Relaxed structures from a DFT study of Si on In's site in InP (F-43m)

They can include metastable forms and reference structures, such as a clean host or a free molecule. Learned potentials proposed many of the starting structures, and made any amorphous part.

A periodic cell (In26P27Si, charge +1), relaxed in r2SCAN+rVV10:
54
Lattice="-8.8286 0 8.8286 0 8.8286 8.8286 -8.8286 8.8286 0" pbc="T T T"
In -2.919 2.923 0.027
In -5.905 5.91 0.023
In -2.913 0.036 2.918
In -5.881 2.947 2.949
In -0.026 2.925 2.917
In -8.805 5.906 2.927
In -2.949 5.887 2.949
In -5.909 8.817 2.918
P -4.412 4.41 4.416
P -7.354 7.36 4.421
P -10.288 10.297 4.428
In -5.907 0.035 5.907
In -8.808 2.918 5.913
In -2.943 2.95 5.884
In -11.776 5.891 5.883
In -5.878 5.885 5.881
In -0.024 5.913 5.907
In -8.825 8.826 5.9
In -2.922 8.818 5.907
P -7.362 4.422 7.358
P -10.302 7.352 7.356
P -4.419 7.362 7.358
P -13.229 10.295 7.365
P -7.354 10.3 7.356
P -10.291 13.233 7.364
In -5.913 2.921 8.799
In -8.828 5.9 8.828
In -2.92 5.912 8.804
In -11.758 8.827 8.832
In -5.899 8.828 8.826
In -8.826 11.76 8.83
Si -8.827 17.641 8.832
P -16.33 10.161 10.155
P -10.168 16.315 10.172
P -10.298 4.424 10.297
P -13.236 7.361 10.301
P -7.355 7.353 10.303
P -10.301 10.3 10.303
P -4.424 10.294 10.294
P -13.244 13.243 10.286
P -7.358 13.232 10.299
In -5.879 5.895 11.774
In -8.832 8.828 11.759
In -11.772 11.78 11.765
P -10.301 7.362 13.238
P -13.244 10.297 13.242
P -7.365 10.296 13.234
P -16.196 13.247 13.24
P -10.292 13.24 13.245
P -13.238 16.206 13.242
In -14.72 11.779 14.714
P -13.243 13.241 16.196
P -10.156 10.155 16.336
P -16.313 16.32 16.318

A periodic cell (In26P27Si, charge -1), relaxed in r2SCAN+rVV10:
54
Lattice="-8.8286 0 8.8286 0 8.8286 8.8286 -8.8286 8.8286 0" pbc="T T T"
In -2.892 2.893 0.033
In -0.004 2.909 2.909
In -5.9 2.985 2.93
P -4.412 4.436 4.413
P -7.379 7.367 4.399
P -10.328 10.314 4.405
In -8.795 2.888 5.939
In -2.923 2.983 5.899
In -5.889 5.916 5.873
In -8.848 8.852 5.872
In -2.881 8.824 5.952
P -10.31 7.355 7.343
P -13.248 10.316 7.325
P -7.351 4.435 7.357
P -4.413 7.359 7.373
P -7.361 10.303 7.356
P -10.292 13.294 7.368
In -5.918 2.908 8.821
In -8.833 5.904 8.826
In -5.882 8.847 8.838
In -11.78 8.854 8.803
In -8.835 11.792 8.821
In -11.758 14.748 8.887
Si -8.791 17.564 8.872
P -16.351 10.179 10.129
P -10.242 16.33 10.218
P -10.301 4.435 10.309
P -13.255 7.371 10.275
P -7.353 7.358 10.304
P -10.3 10.304 10.295
P -4.418 10.306 10.328
P -13.266 13.215 10.29
P -7.371 13.283 10.287
In -14.767 8.848 11.716
In -8.887 14.752 11.745
In -11.783 5.923 11.77
In -8.819 8.847 11.775
In -11.783 11.775 11.777
In -14.714 14.695 11.773
In -11.781 17.611 11.783
P -10.283 7.362 13.25
P -7.329 10.303 13.241
P -16.197 13.218 13.225
P -13.247 16.148 13.237
P -13.232 10.258 13.255
P -10.276 13.198 13.269
In -14.707 11.775 14.704
In -11.779 14.689 14.702
In -17.6 14.75 14.736
In -14.7 17.609 14.706
P -13.216 13.204 16.208
P -16.268 16.337 16.252
P -10.109 10.137 16.38
In -14.743 14.754 17.6

A periodic cell (In26P27Si, charge -1, atomic moments summing to 1 μB), relaxed in r2SCAN+rVV10:
54
Lattice="-8.8286 0 8.8286 0 8.8286 8.8286 -8.8286 8.8286 0" pbc="T T T"
In -5.897 2.97 2.935
P -4.416 4.432 4.411
P -7.364 7.367 4.415
P -10.31 10.32 4.405
In -8.829 2.899 5.942
In -2.935 2.976 5.889
In -5.883 5.905 5.886
In -2.894 8.817 5.937
In -8.843 8.85 5.878
P -10.309 7.36 7.345
P -13.248 10.323 7.344
P -7.355 4.425 7.357
P -4.415 7.361 7.375
P -7.361 10.306 7.359
P -10.296 13.278 7.362
In -11.72 2.903 8.829
In -5.934 2.904 8.837
In -8.831 5.902 8.824
In -5.886 8.849 8.841
In -11.776 8.851 8.811
In -8.828 11.796 8.829
Si -8.83 17.524 8.832
In -11.747 14.75 8.868
P -16.366 10.124 10.117
P -10.195 16.332 10.192
P -10.301 4.429 10.301
P -13.24 7.367 10.289
P -7.352 7.357 10.308
P -10.298 10.307 10.296
P -4.411 10.314 10.314
P -13.261 13.225 10.289
P -7.36 13.28 10.295
In -8.823 2.906 11.717
In -14.758 8.831 11.723
In -11.77 5.909 11.774
In -8.819 8.85 11.773
In -11.781 11.775 11.778
In -14.706 14.703 11.781
In -8.859 14.755 11.752
In -11.761 17.641 11.762
P -10.283 7.362 13.245
P -13.239 10.264 13.246
P -16.198 13.224 13.228
P -13.241 16.185 13.245
P -7.345 10.312 13.25
P -10.285 13.217 13.257
In -14.706 11.774 14.705
In -11.779 14.696 14.703
In -17.621 14.752 14.742
In -14.722 17.64 14.729
P -13.224 13.218 16.197
P -16.291 16.332 16.297
P -10.121 10.114 16.372
In -14.731 14.753 17.621

A periodic cell (In26P27Si, charge -3), relaxed in r2SCAN+rVV10:
54
Lattice="-8.8286 0 8.8286 0 8.8286 8.8286 -8.8286 8.8286 0" pbc="T T T"
In -5.899 3.042 2.939
In -11.729 8.929 3.098
P -4.395 4.47 4.436
P -7.377 7.382 4.414
P -10.189 10.47 4.407
In -11.739 5.877 5.91
In -5.926 5.903 5.909
In -14.552 8.914 5.937
In -8.835 8.896 5.876
In -11.713 11.862 5.945
In -8.803 2.875 6.006
P -7.331 4.392 7.424
P -10.283 7.396 7.371
P -4.44 7.392 7.353
P -7.339 10.354 7.375
P -10.263 13.374 7.39
P -13.249 10.469 7.467
Si -0.358 8.152 8.492
In -8.813 5.905 8.842
In -11.776 8.899 8.818
In -8.821 11.853 8.832
In -11.661 2.885 8.853
In -2.942 5.974 8.884
In -5.864 8.886 8.86
In -15.014 11.621 9.177
P -16.764 9.662 9.728
P -10.239 4.399 10.327
P -13.234 7.384 10.279
P -7.329 7.39 10.328
P -10.275 10.353 10.316
P -13.278 13.275 10.256
P -7.36 13.359 10.294
P -4.397 10.345 10.364
P -10.415 16.289 10.385
In -14.963 8.905 11.515
In -17.323 11.626 11.468
In -11.748 5.909 11.741
In -8.794 8.886 11.796
In -11.835 11.822 11.755
In -14.661 14.733 11.815
In -8.928 14.775 11.797
P -13.352 10.264 13.131
P -10.3 7.396 13.224
P -16.22 13.274 13.202
P -7.289 10.335 13.271
P -10.285 13.17 13.296
P -13.181 16.224 13.297
In -14.725 11.823 14.648
In -8.763 5.973 14.713
In -11.825 8.872 14.664
P -16.107 16.295 16.086
P -13.187 13.178 16.196
P -10.215 10.071 16.284
In -14.683 14.781 17.557

A periodic cell (In26P27Si, charge -3, atomic moments summing to 1 μB), relaxed in r2SCAN+rVV10:
54
Lattice="-8.8286 0 8.8286 0 8.8286 8.8286 -8.8286 8.8286 0" pbc="T T T"
In -5.86 2.98 2.901
In -8.893 11.567 2.922
P -10.479 10.149 4.332
P -4.397 4.444 4.419
P -7.368 7.399 4.358
In -8.834 3.064 5.84
In -8.88 8.859 5.833
In -5.954 0.114 5.939
In -5.84 6.001 5.857
In -5.886 11.736 5.886
In -11.719 11.78 5.876
In -8.775 14.645 5.987
P -7.325 4.512 7.312
P -10.328 7.349 7.351
P -4.363 7.399 7.399
P -7.402 10.284 7.366
P -13.238 10.364 7.369
P -10.389 13.311 7.451
Si -8.475 0.129 8.57
In -5.867 3.043 8.812
In -8.846 5.891 8.834
In -11.791 8.844 8.819
In -8.849 11.819 8.826
In -5.911 14.663 8.764
In -5.879 8.865 8.853
In -2.886 11.599 8.875
In -11.68 14.951 9.101
P -9.898 16.658 9.903
P -16.215 10.261 10.071
P -10.285 4.362 10.304
P -13.237 7.315 10.269
P -7.365 7.347 10.323
P -10.315 10.311 10.314
P -13.275 13.298 10.338
P -7.392 13.29 10.321
P -4.382 10.213 10.402
In -8.966 14.926 11.593
In -11.818 17.138 11.647
In -14.726 8.848 11.687
In -11.732 5.886 11.766
In -8.825 8.843 11.79
In -11.789 11.821 11.783
In -14.795 14.662 11.864
P -13.2 10.26 13.246
P -7.373 10.379 13.221
P -16.278 13.099 13.228
P -10.323 13.354 13.202
P -10.238 7.314 13.275
P -13.438 16.16 13.402
In -11.86 14.692 14.743
In -11.654 8.832 14.78
P -13.189 13.108 16.234
P -16.184 16.29 16.212
P -10.011 10.24 16.258

A periodic cell (In26P27Si, charge -2, atomic moments summing to 0.5 μB), relaxed in r2SCAN+rVV10:
54
Lattice="-8.8286 0 8.8286 0 8.8286 8.8286 -8.8286 8.8286 0" pbc="T T T"
In -5.903 2.991 2.93
P -4.415 4.448 4.414
P -7.38 7.371 4.399
P -10.327 10.329 4.392
In -2.927 2.988 5.896
In -5.891 5.924 5.882
In -8.854 8.861 5.866
In -2.878 8.835 5.96
P -7.363 4.437 7.346
P -10.322 7.362 7.332
P -13.26 10.331 7.326
P -4.414 7.365 7.377
P -7.369 10.314 7.354
P -10.297 13.308 7.362
In -5.944 2.909 8.835
In -8.84 5.909 8.818
In -11.788 8.862 8.8
In -5.884 8.861 8.84
In -8.832 11.816 8.825
In -11.756 14.755 8.897
Si -8.788 17.496 8.875
P -16.372 10.142 10.111
P -10.23 16.337 10.21
P -10.315 4.438 10.294
P -13.254 7.374 10.276
P -7.358 7.365 10.303
P -10.303 10.314 10.289
P -4.417 10.327 10.318
P -13.276 13.217 10.284
P -7.364 13.305 10.289
In -8.823 2.912 11.708
In -14.772 8.847 11.711
In -8.896 14.757 11.743
In -11.777 5.926 11.768
In -8.82 8.862 11.777
In -11.793 11.776 11.78
In -14.714 14.695 11.775
In -11.782 17.621 11.766
P -10.287 7.37 13.247
P -13.239 10.251 13.249
P -7.339 10.324 13.245
P -16.206 13.22 13.216
P -13.252 16.17 13.231
P -10.286 13.201 13.263
In -14.707 11.778 14.694
In -11.791 14.686 14.688
In -17.595 14.763 14.735
In -14.715 17.617 14.708
In -8.838 11.712 14.779
P -13.222 13.21 16.194
P -16.278 16.346 16.265
P -10.092 10.096 16.408
In -11.715 11.718 17.642
In -14.742 14.763 17.585

A periodic cell (In26P27Si, atomic moments summing to 0.5 μB), relaxed in r2SCAN+rVV10:
54
Lattice="-8.8286 0 8.8286 0 8.8286 8.8286 -8.8286 8.8286 0" pbc="T T T"
In -2.904 2.905 0.03
In -0.016 2.915 2.913
In -5.891 2.963 2.94
In -5.921 8.83 2.907
P -4.414 4.422 4.414
P -7.365 7.362 4.412
P -10.31 10.301 4.412
In -8.8 2.906 5.924
In -2.937 2.96 5.889
In -5.885 5.897 5.88
In -8.835 8.841 5.885
In -2.902 8.818 5.928
P -10.307 7.36 7.349
P -13.242 10.3 7.344
P -7.358 4.428 7.362
P -4.416 7.36 7.366
P -7.359 10.304 7.356
P -10.295 13.263 7.362
In -5.914 2.913 8.81
In -8.831 5.909 8.826
In -11.771 8.842 8.821
In -5.89 8.841 8.832
In -8.832 11.78 8.825
In -11.751 14.747 8.847
Si -8.807 17.604 8.85
P -16.336 10.17 10.146
P -10.202 16.328 10.193
P -10.295 4.429 10.299
P -13.243 7.364 10.292
P -7.355 7.361 10.304
P -10.301 10.305 10.298
P -4.42 10.299 10.312
P -13.256 13.232 10.288
P -7.365 13.257 10.294
In -8.847 14.746 11.749
In -11.776 5.898 11.772
In -8.827 8.841 11.768
In -11.776 11.779 11.771
In -14.712 14.712 11.774
In -11.763 17.638 11.761
P -10.292 7.36 13.242
P -13.236 10.28 13.249
P -7.346 10.299 13.24
P -16.197 13.232 13.231
P -13.245 16.179 13.24
P -10.285 13.224 13.259
In -14.714 11.778 14.71
In -17.639 14.748 14.735
In -11.78 14.71 14.707
In -14.723 17.636 14.723
P -13.227 13.223 16.202
P -16.289 16.327 16.287
P -10.132 10.146 16.356
In -14.735 14.745 17.643

A periodic cell (In63P64Si, charge +1), relaxed in r2SCAN+rVV10:
128
Lattice="-11.7714 0 11.7714 0 11.7714 11.7714 -11.7714 11.7714 0" pbc="T T T"
In -2.914 2.915 0.028
In -5.886 5.888 0.002
In -8.857 8.858 0.029
In -2.913 0.033 2.914
In -5.889 2.947 2.948
In -0.028 2.917 2.913
In -8.823 5.883 2.949
In -2.947 5.891 2.947
In -5.882 8.825 2.948
In -11.743 8.858 2.916
In -8.857 11.748 2.914
P -4.413 4.413 4.414
P -7.356 7.356 4.416
P -10.301 10.303 4.423
P -13.236 13.24 4.424
In -5.885 0.001 5.886
In -8.824 2.947 5.883
In -2.946 2.948 5.89
In -11.77 5.888 5.886
In -5.885 5.885 5.887
In -0.002 5.889 5.886
In -14.713 8.834 5.883
In -8.824 8.825 5.89
In -2.948 8.826 5.882
In -11.768 11.772 5.902
In -5.887 11.771 5.886
In -8.831 14.717 5.884
P -7.358 4.413 7.359
P -10.303 7.359 7.36
P -4.414 7.357 7.358
P -13.244 10.298 7.359
P -7.359 10.303 7.36
P -16.183 13.24 7.359
P -10.296 13.247 7.36
P -13.24 16.184 7.36
In -5.882 2.948 8.825
In -14.713 5.885 8.83
In -8.825 5.89 8.825
In -2.947 5.883 8.825
In -17.66 8.833 8.83
In -11.771 8.833 8.832
In -5.89 8.825 8.825
In -14.711 11.773 8.831
In -8.832 11.773 8.832
In -11.771 14.713 8.832
In -5.885 14.717 8.83
In -8.831 17.663 8.831
In -8.857 0.032 8.857
In -11.745 2.915 8.858
In -0.029 8.859 8.857
In -2.915 11.748 8.857
P -10.306 4.422 10.304
P -13.246 7.36 10.297
P -7.359 7.359 10.303
P -16.184 10.298 10.298
P -10.301 10.301 10.301
P -4.422 10.305 10.302
P -19.119 13.239 10.306
P -13.241 13.242 10.301
P -7.36 13.247 10.297
P -16.183 16.183 10.303
P -10.297 16.184 10.298
P -13.238 19.119 10.304
In -8.859 2.915 11.742
In -2.914 8.859 11.742
In -11.772 5.905 11.771
In -5.885 5.888 11.77
In -14.711 8.834 11.772
In -8.832 8.833 11.771
In -17.64 11.772 11.774
In -11.771 11.773 11.771
In -5.903 11.773 11.769
In -14.711 14.713 11.771
In -8.832 14.713 11.773
In -11.77 17.643 11.773
Si -11.771 23.539 11.773
P -22.212 13.103 13.102
P -13.107 22.208 13.107
P -13.238 4.423 13.238
P -16.183 7.359 13.241
P -10.297 7.36 13.245
P -19.12 10.304 13.242
P -13.242 10.301 13.242
P -7.359 10.298 13.245
P -16.183 13.247 13.246
P -10.301 13.242 13.242
P -4.423 13.239 13.238
P -19.153 16.162 13.234
P -13.245 16.184 13.246
P -7.358 16.183 13.241
P -10.302 19.119 13.241
P -16.16 19.155 13.236
In -8.83 5.885 14.712
In -11.772 8.834 14.711
In -5.882 8.834 14.712
In -14.712 11.773 14.711
In -8.832 11.774 14.712
In -17.66 14.716 14.711
In -11.771 14.712 14.711
In -14.713 17.662 14.712
P -13.24 7.36 16.184
P -16.184 10.303 16.184
P -10.298 10.298 16.184
P -19.153 13.238 16.162
P -13.247 13.247 16.183
P -7.358 13.239 16.185
P -22.079 16.162 16.161
P -16.187 16.188 16.186
P -10.302 16.183 16.185
P -19.128 19.131 16.185
P -13.236 19.154 16.161
P -16.159 22.08 16.16
In -11.774 11.773 17.64
In -8.83 8.834 17.659
In -14.714 14.716 17.658
In -17.658 17.662 17.656
P -13.242 10.305 19.121
P -10.306 13.239 19.12
P -19.128 16.189 19.128
P -16.186 19.13 19.128
P -16.162 13.237 19.153
P -13.236 16.161 19.153
P -22.078 19.155 19.154
P -19.153 22.079 19.154
P -16.161 16.162 22.08
P -19.154 19.155 22.079
P -13.102 13.101 22.214
P -22.207 22.208 22.208

A periodic cell (In26P27Si, charge +1), relaxed in HSE06:
54
Lattice="-8.8286 0 8.8286 0 8.8286 8.8286 -8.8286 8.8286 0" pbc="T T T"
In -2.925 2.928 0.031
In -5.901 5.905 0.029
In -2.923 0.037 2.925
In -5.882 2.948 2.947
In -0.03 2.931 2.924
In -8.801 5.903 2.929
In -2.948 5.886 2.948
In -5.903 8.807 2.926
P -4.412 4.41 4.416
P -7.358 7.359 4.425
P -10.291 10.295 4.426
In -5.903 0.038 5.904
In -8.799 2.927 5.905
In -2.943 2.949 5.884
In -11.773 5.893 5.884
In -5.881 5.884 5.881
In -0.028 5.907 5.901
In -8.826 8.829 5.901
In -2.929 8.808 5.902
In -5.89 11.778 5.888
P -7.361 4.424 7.361
P -10.3 7.354 7.356
P -4.424 7.36 7.359
P -13.229 10.295 7.365
P -7.354 10.3 7.356
P -10.292 13.231 7.363
In -5.906 2.928 8.796
In -8.829 5.903 8.829
In -2.926 5.907 8.799
In -11.756 8.829 8.831
In -5.9 8.83 8.827
In -8.827 11.759 8.83
Si -8.826 17.649 8.829
P -16.319 10.167 10.165
P -10.171 16.313 10.173
P -10.296 4.424 10.297
P -13.233 7.36 10.3
P -7.355 7.355 10.301
P -10.301 10.3 10.303
P -4.424 10.294 10.296
P -13.243 13.243 10.293
P -7.36 13.23 10.299
In -5.883 5.894 11.771
In -8.831 8.83 11.756
In -11.771 11.778 11.767
P -10.299 7.361 13.234
P -13.243 10.3 13.243
P -7.363 10.294 13.233
P -16.189 13.244 13.243
P -10.296 13.242 13.244
P -13.242 16.195 13.243
P -13.242 13.243 16.191
P -10.164 10.165 16.324
P -16.31 16.312 16.314

A periodic cell (In26P27Si, net moment 1 μB), relaxed in HSE06:
54
Lattice="-8.8286 0 8.8286 0 8.8286 8.8286 -8.8286 8.8286 0" pbc="T T T"
In -2.912 2.908 0.035
In -0.023 2.919 2.918
In -5.891 2.962 2.939
In -5.914 8.816 2.913
P -4.414 4.421 4.414
P -7.369 7.363 4.419
P -10.317 10.299 4.411
In -8.795 2.908 5.917
In -2.937 2.961 5.889
In -5.884 5.897 5.88
In -8.841 8.845 5.886
In -2.907 8.809 5.922
P -13.243 10.299 7.34
P -7.359 4.428 7.36
P -10.306 7.357 7.35
P -4.422 7.361 7.368
P -7.359 10.303 7.356
P -10.295 13.262 7.363
In -5.909 2.918 8.803
In -14.735 5.92 8.815
In -8.83 5.908 8.826
In -2.927 5.92 8.845
In -11.77 8.845 8.815
In -5.892 8.844 8.836
In -8.831 11.78 8.825
Si -8.805 17.602 8.851
P -16.324 10.175 10.158
P -10.215 16.328 10.206
P -10.296 4.428 10.299
P -13.236 7.363 10.288
P -7.354 7.358 10.304
P -10.301 10.304 10.298
P -4.419 10.297 10.316
P -13.254 13.231 10.293
P -7.364 13.258 10.293
In -8.844 14.749 11.75
In -11.776 5.897 11.774
In -8.822 8.844 11.766
In -11.774 11.779 11.772
In -14.711 14.714 11.774
In -11.773 17.63 11.768
P -10.288 7.361 13.237
P -13.237 10.284 13.249
P -7.342 10.297 13.24
P -16.192 13.231 13.233
P -13.246 16.171 13.24
P -10.287 13.226 13.258
In -8.812 5.92 14.732
In -14.713 11.779 14.713
In -11.78 14.713 14.706
In -14.717 17.631 14.714
P -13.227 13.227 16.199
P -10.14 10.151 16.347
P -16.277 16.329 16.273

A periodic cell (In26P27Si, charge -1), relaxed in HSE06:
54
Lattice="-8.8286 0 8.8286 0 8.8286 8.8286 -8.8286 8.8286 0" pbc="T T T"
In -2.895 2.888 0.029
In -0.006 2.915 2.913
In -5.902 2.981 2.93
P -4.414 4.435 4.411
P -7.377 7.369 4.406
P -10.333 10.309 4.401
In -8.801 2.89 5.935
In -2.932 2.977 5.895
In -5.892 5.91 5.878
In -2.885 8.817 5.948
In -8.852 8.857 5.872
P -10.311 7.358 7.345
P -13.251 10.309 7.326
P -7.355 4.429 7.358
P -4.418 7.36 7.372
P -7.365 10.307 7.357
P -10.297 13.294 7.363
In -5.912 2.916 8.82
In -8.833 5.905 8.824
In -11.781 8.857 8.806
In -5.886 8.851 8.84
In -8.835 11.804 8.82
In -11.764 14.756 8.889
Si -8.773 17.543 8.882
P -16.324 10.203 10.154
P -10.3 4.427 10.302
P -13.249 7.369 10.28
P -7.352 7.355 10.305
P -10.298 10.31 10.293
P -4.42 10.307 10.327
P -13.261 13.217 10.294
P -7.369 13.288 10.287
P -10.276 16.322 10.251
In -14.759 8.841 11.726
In -8.886 14.76 11.746
In -11.775 5.912 11.766
In -8.819 8.851 11.771
In -11.781 11.775 11.779
In -14.71 14.694 11.777
In -11.798 17.596 11.784
P -10.285 7.361 13.244
P -7.333 10.305 13.24
P -16.194 13.217 13.229
P -13.248 16.146 13.238
P -13.23 10.265 13.258
P -10.28 13.205 13.268
In -14.707 11.776 14.707
In -11.782 14.693 14.702
In -17.599 14.757 14.728
In -14.697 17.598 14.689
P -13.216 13.206 16.205
P -16.229 16.324 16.214
P -10.116 10.141 16.371
In -14.735 14.759 17.6

A periodic cell (In26P27Si, charge -3), relaxed in HSE06:
54
Lattice="-8.8286 0 8.8286 0 8.8286 8.8286 -8.8286 8.8286 0" pbc="T T T"
In -5.897 3.028 2.937
In -11.723 8.926 3.1
P -4.395 4.456 4.435
P -7.375 7.383 4.413
P -10.183 10.478 4.398
In -11.741 5.88 5.908
In -5.919 5.904 5.904
In -14.552 8.915 5.94
In -8.842 8.897 5.867
In -11.717 11.841 5.943
In -8.809 2.883 6.006
P -7.326 4.398 7.414
P -10.281 7.398 7.371
P -4.438 7.391 7.357
P -7.339 10.351 7.364
P -10.267 13.356 7.386
P -13.259 10.476 7.475
Si -0.348 8.166 8.5
In -11.66 2.892 8.848
In -8.817 5.897 8.838
In -11.784 8.899 8.811
In -8.822 11.843 8.834
In -2.928 5.974 8.879
In -5.869 8.884 8.86
In -15.018 11.643 9.181
P -16.751 9.675 9.741
P -10.248 4.405 10.33
P -13.237 7.385 10.28
P -7.329 7.377 10.329
P -10.288 10.351 10.318
P -13.267 13.279 10.251
P -7.359 13.351 10.295
P -4.387 10.341 10.357
P -10.414 16.286 10.39
In -14.96 8.899 11.518
In -17.321 11.649 11.465
In -11.753 5.909 11.745
In -8.794 8.885 11.791
In -11.84 11.825 11.76
In -14.659 14.721 11.819
In -8.925 14.775 11.798
P -13.35 10.255 13.133
P -10.297 7.393 13.224
P -16.227 13.279 13.213
P -7.297 10.335 13.277
P -10.286 13.174 13.295
P -13.186 16.225 13.294
In -14.721 11.824 14.644
In -8.769 5.975 14.728
In -11.82 8.869 14.668
P -16.099 16.292 16.086
P -13.189 13.181 16.194
P -10.22 10.085 16.278
In -14.683 14.779 17.559

A periodic cell (In26P27Si, charge -2, net moment 1 μB), relaxed in HSE06:
54
Lattice="-8.8286 0 8.8286 0 8.8286 8.8286 -8.8286 8.8286 0" pbc="T T T"
In -5.906 2.987 2.929
P -4.417 4.445 4.411
P -7.38 7.372 4.407
P -10.328 10.328 4.388
In -2.93 2.985 5.894
In -5.893 5.918 5.882
In -8.857 8.865 5.864
In -2.882 8.826 5.954
P -7.361 4.432 7.35
P -10.32 7.365 7.336
P -13.265 10.331 7.326
P -4.422 7.366 7.375
P -7.368 10.314 7.354
P -10.3 13.305 7.361
In -5.941 2.913 8.844
In -8.842 5.904 8.817
In -11.792 8.865 8.797
In -5.883 8.864 8.844
In -8.834 11.816 8.823
In -11.758 14.763 8.896
Si -8.789 17.484 8.873
P -16.36 10.14 10.122
P -10.236 16.331 10.22
P -10.313 4.433 10.295
P -13.249 7.372 10.275
P -7.36 7.362 10.3
P -10.304 10.314 10.289
P -4.412 10.331 10.316
P -13.272 13.222 10.29
P -7.366 13.301 10.289
In -8.818 2.916 11.71
In -14.766 8.837 11.717
In -8.892 14.763 11.743
In -11.776 5.921 11.765
In -8.817 8.864 11.776
In -11.79 11.782 11.779
In -14.713 14.699 11.775
In -11.786 17.611 11.764
P -10.285 7.37 13.241
P -13.239 10.263 13.25
P -16.199 13.224 13.219
P -13.251 16.166 13.231
P -7.343 10.325 13.251
P -10.291 13.211 13.262
In -14.707 11.785 14.699
In -11.791 14.691 14.691
In -17.597 14.768 14.734
In -14.716 17.607 14.704
In -8.846 11.721 14.779
P -13.222 13.216 16.193
P -16.267 16.337 16.258
P -10.096 10.095 16.397
In -11.714 11.723 17.634
In -14.744 14.765 17.587

A periodic cell (In26P27Si, charge +1), relaxed in DD-RSH-CAM:
54
Lattice="-8.8286 0 8.8286 0 8.8286 8.8286 -8.8286 8.8286 0" pbc="T T T"
In -2.919 2.923 0.027
In -5.905 5.91 0.023
In -2.913 0.036 2.918
In -5.881 2.947 2.949
In -0.026 2.925 2.917
In -8.805 5.906 2.927
In -2.949 5.887 2.949
In -5.909 8.817 2.918
P -4.412 4.41 4.416
P -7.354 7.36 4.421
P -10.288 10.297 4.428
In -5.907 0.035 5.907
In -8.808 2.918 5.913
In -2.943 2.95 5.884
In -11.776 5.891 5.883
In -5.878 5.885 5.881
In -0.024 5.913 5.907
In -8.825 8.826 5.9
In -2.922 8.818 5.907
P -7.362 4.422 7.358
P -10.302 7.352 7.356
P -4.419 7.362 7.358
P -13.229 10.295 7.365
P -7.354 10.3 7.356
P -10.291 13.233 7.364
In -5.913 2.921 8.799
In -8.828 5.9 8.828
In -2.92 5.912 8.804
In -11.758 8.827 8.832
In -5.899 8.828 8.826
In -8.826 11.76 8.83
Si -8.827 17.641 8.832
P -16.33 10.161 10.155
P -10.168 16.315 10.172
P -10.298 4.424 10.297
P -13.236 7.361 10.301
P -7.355 7.353 10.303
P -10.301 10.3 10.303
P -4.424 10.294 10.294
P -13.244 13.243 10.286
P -7.358 13.232 10.299
In -5.879 5.895 11.774
In -8.832 8.828 11.759
In -11.772 11.78 11.765
P -10.301 7.362 13.238
P -13.244 10.297 13.242
P -7.365 10.296 13.234
P -16.196 13.247 13.24
P -10.292 13.24 13.245
P -13.238 16.206 13.242
In -14.72 11.779 14.714
P -13.243 13.241 16.196
P -10.156 10.155 16.336
P -16.313 16.32 16.318

A periodic cell (In26P27Si, net moment 1 μB), relaxed in DD-RSH-CAM:
54
Lattice="-8.8286 0 8.8286 0 8.8286 8.8286 -8.8286 8.8286 0" pbc="T T T"
In -2.909 2.906 0.034
In -0.021 2.917 2.916
In -5.892 2.962 2.939
In -5.917 8.82 2.911
P -4.414 4.421 4.414
P -7.369 7.363 4.417
P -10.316 10.299 4.41
In -8.796 2.907 5.92
In -2.937 2.961 5.89
In -5.884 5.898 5.88
In -8.841 8.844 5.886
In -2.905 8.811 5.925
P -10.307 7.357 7.35
P -13.244 10.3 7.34
P -7.358 4.428 7.36
P -4.421 7.362 7.368
P -7.359 10.304 7.355
P -10.295 13.264 7.363
In -5.911 2.917 8.805
In -8.83 5.908 8.826
In -2.927 5.921 8.847
In -11.77 8.845 8.816
In -5.891 8.843 8.835
In -8.832 11.78 8.825
Si -8.805 17.604 8.851
P -16.328 10.174 10.154
P -10.21 16.329 10.201
P -10.296 4.428 10.299
P -13.238 7.364 10.288
P -7.354 7.358 10.304
P -10.302 10.305 10.299
P -4.418 10.298 10.316
P -13.255 13.23 10.292
P -7.364 13.259 10.293
In -8.846 14.749 11.75
In -11.776 5.898 11.773
In -8.822 8.844 11.766
In -11.775 11.779 11.773
In -14.711 14.712 11.774
In -11.771 17.629 11.765
P -10.289 7.362 13.238
P -13.237 10.282 13.249
P -7.342 10.298 13.241
P -16.193 13.23 13.232
P -13.246 16.172 13.24
P -10.286 13.225 13.259
In -8.81 5.921 14.732
In -14.712 11.779 14.712
In -11.78 14.711 14.706
In -14.719 17.63 14.716
P -13.226 13.225 16.2
P -16.282 16.33 16.278
P -10.137 10.15 16.351
In -14.735 14.749 17.642

A periodic cell (In26P27Si, charge -1), relaxed in DD-RSH-CAM:
54
Lattice="-8.8286 0 8.8286 0 8.8286 8.8286 -8.8286 8.8286 0" pbc="T T T"
In -2.896 2.893 0.033
In -0.005 2.914 2.911
In -5.899 2.981 2.931
P -4.417 4.439 4.413
P -7.379 7.367 4.402
P -10.33 10.308 4.402
In -8.798 2.888 5.936
In -2.929 2.981 5.894
In -5.892 5.915 5.879
In -2.883 8.819 5.948
In -8.849 8.853 5.873
P -10.311 7.357 7.343
P -13.251 10.311 7.323
P -7.355 4.43 7.358
P -4.415 7.36 7.374
P -7.363 10.306 7.357
P -10.294 13.292 7.365
In -5.915 2.912 8.822
In -8.831 5.908 8.824
In -5.885 8.848 8.84
In -11.782 8.854 8.803
In -8.835 11.796 8.823
In -11.76 14.752 8.89
Si -8.785 17.564 8.874
P -16.342 10.19 10.14
P -10.248 16.33 10.226
P -10.296 4.434 10.302
P -13.249 7.37 10.279
P -7.352 7.357 10.307
P -10.3 10.304 10.294
P -4.419 10.303 10.328
P -13.264 13.216 10.295
P -7.368 13.284 10.287
In -14.764 8.843 11.72
In -8.887 14.754 11.745
In -11.778 5.915 11.767
In -8.817 8.85 11.774
In -11.782 11.775 11.778
In -14.711 14.696 11.776
In -11.787 17.599 11.78
P -10.284 7.362 13.244
P -7.327 10.303 13.242
P -16.193 13.218 13.227
P -13.247 16.147 13.237
P -13.231 10.262 13.254
P -10.281 13.203 13.27
In -14.707 11.775 14.704
In -11.782 14.694 14.702
In -17.599 14.755 14.731
In -14.702 17.597 14.701
P -13.216 13.205 16.203
P -16.257 16.333 16.244
P -10.115 10.142 16.377
In -14.737 14.757 17.601
